Relaxed structures: Co3PdNi3

One point defect at a time was put into Co3PdNi3: Pd-on-Co antisite; Pd vacancy. The perfect cell has 28 atoms. Its lattice was held, and the atoms relaxed.

Co3PdNi3 (R3), spin-polarized, relaxed in r2SCAN:
{"group": "R3", "cell": {"a": 6.657, "c": 6.186}, "sites": [["Co", "9b", 0.0414, 0.8093, 0.6586], ["Ni", "9b", 0.1397, 0.4301, 0.0076], ["Pd", "3a", 0, 0, 0.0012]]}

A neutral Pd-on-Co antisite in Co3PdNi3 (R3), 28-atom cell, spin-polarized, relaxed in r2SCAN:
28
Lattice="-6.6568 0 0 -3.3284 -5.7649 0 3.3284 1.9216 8.2476" pbc="T T T"
Ni -3.83 -3.301 0.037
Ni -4.264 -0.803 0.044
Pd -0.01 -0.015 0.007
Ni -1.903 -1.68 0.051
Co -2.429 -3.028 2.004
Co -4.697 -2.156 1.966
Co -2.847 -0.557 2.017
Ni -4.254 -4.647 2.102
Pd -6.643 -3.813 2.077
Ni -0.553 -1.362 2.07
Ni -5.215 0.301 2.051
Co -2.828 -4.382 4.073
Pd -3.27 -1.935 4.132
Pd -5.729 -1.121 4.062
Co -1.443 -0.216 4.079
Ni -5.2 -3.639 4.187
Ni -0.946 -2.768 4.185
Ni -3.805 0.582 4.164
Co -1.418 -4.089 6.147
Co -2.427 0.811 6.141
Ni -3.83 -3.272 6.239
Co -6.172 -2.533 6.171
Ni -1.892 -1.683 6.244
Pd -0.02 0.017 6.223
Ni -4.248 -0.806 6.252
Co -2.422 -3.028 8.209
Co -4.739 -2.169 8.212
Co -2.831 -0.595 8.198

A neutral Pd-on-Co antisite in Co3PdNi3 (R3), 28-atom cell, spin-polarized, relaxed in PBEsol:
28
Lattice="-6.613 0 0 -3.3065 -5.727 0 3.3065 1.909 8.1812" pbc="T T T"
Ni -3.809 -3.276 0.04
Ni -1.887 -1.668 0.046
Ni -4.234 -0.789 0.042
Pd -0.009 -0.009 0.005
Co -2.407 -3.013 1.992
Co -4.68 -2.148 1.956
Co -2.814 -0.561 1.999
Ni -5.177 0.284 2.041
Ni -4.224 -4.617 2.089
Pd -6.598 -3.799 2.051
Ni -0.546 -1.361 2.05
Co -2.805 -4.354 4.049
Pd -5.697 -1.112 4.041
Co -1.443 -0.215 4.049
Ni -5.166 -3.61 4.147
Ni -0.94 -2.753 4.142
Pd -3.256 -1.921 4.092
Ni -3.777 0.573 4.131
Co -1.414 -4.059 6.099
Co -6.125 -2.508 6.131
Co -2.412 0.805 6.097
Ni -3.811 -3.249 6.183
Ni -1.875 -1.671 6.187
Ni -4.219 -0.794 6.198
Pd -0.021 0.02 6.175
Co -2.409 -3.012 8.138
Co -4.716 -2.144 8.143
Co -2.802 -0.581 8.134

A neutral Pd vacancy in Co3PdNi3 (R3), 28-atom cell, spin-polarized, relaxed in r2SCAN:
{"group": "R3", "cell": {"a": 6.657, "c": 24.743}, "sites": [["Co", "9b", 0.1415, 0.7064, 0.2532], ["Co", "9b", 0.1435, 0.7185, 0.0014], ["Co", "9b", 0.1439, 0.7087, 0.5031], ["Co", "9b", 0.1485, 0.7073, 0.7479], ["Ni", "9b", 0.0414, 0.2357, 0.1635], ["Ni", "9b", 0.0425, 0.2301, 0.9176], ["Ni", "9b", 0.046, 0.2367, 0.4146], ["Ni", "9b", 0.0526, 0.2494, 0.6658], ["Pd", "3a", 0, 0, 0.2489], ["Pd", "3a", 0, 0, 0.5001], ["Pd", "3a", 0, 0, 0.7497]]}

A neutral Pd vacancy in Co3PdNi3 (R3), 28-atom cell, spin-polarized, relaxed in PBEsol:
{"group": "R3", "cell": {"a": 6.613, "c": 24.544}, "sites": [["Co", "9b", 0.0394, 0.8069, 0.4139], ["Co", "9b", 0.04, 0.8074, 0.1645], ["Co", "9b", 0.04, 0.8129, 0.9178], ["Co", "9b", 0.0483, 0.8071, 0.6652], ["Ni", "9b", 0.136, 0.4173, 0.0012], ["Ni", "9b", 0.1385, 0.4306, 0.5022], ["Ni", "9b", 0.1395, 0.4304, 0.252], ["Ni", "9b", 0.1441, 0.4352, 0.7496], ["Pd", "3a", 0, 0, 0.2507], ["Pd", "3a", 0, 0, 0.4998], ["Pd", "3a", 0, 0, 0.7501]]}
